Relaxed structures: VP4

In VP4, a fraction x of the V atoms was replaced by Nb. Every composition used one cell of 10 atoms with 2 of these sites, and the atoms and the lattice relaxed.

NbVP8 (C2), relaxed in PBEsol (GPAW):
{"group": "C2", "cell": {"a": 5.302, "b": 11.186, "c": 5.841, "beta": 110.35}, "sites": [["Nb", "2b", 0, 0.0591, 0.5], ["P", "4c", 0.2204, 0.4045, 0.5796], ["P", "4c", 0.2218, 0.7248, 0.5605], ["P", "4c", 0.223, 0.592, 0.0623], ["P", "4c", 0.2268, 0.2802, 0.0596], ["V", "2a", 0, 0.9379, 0]]}
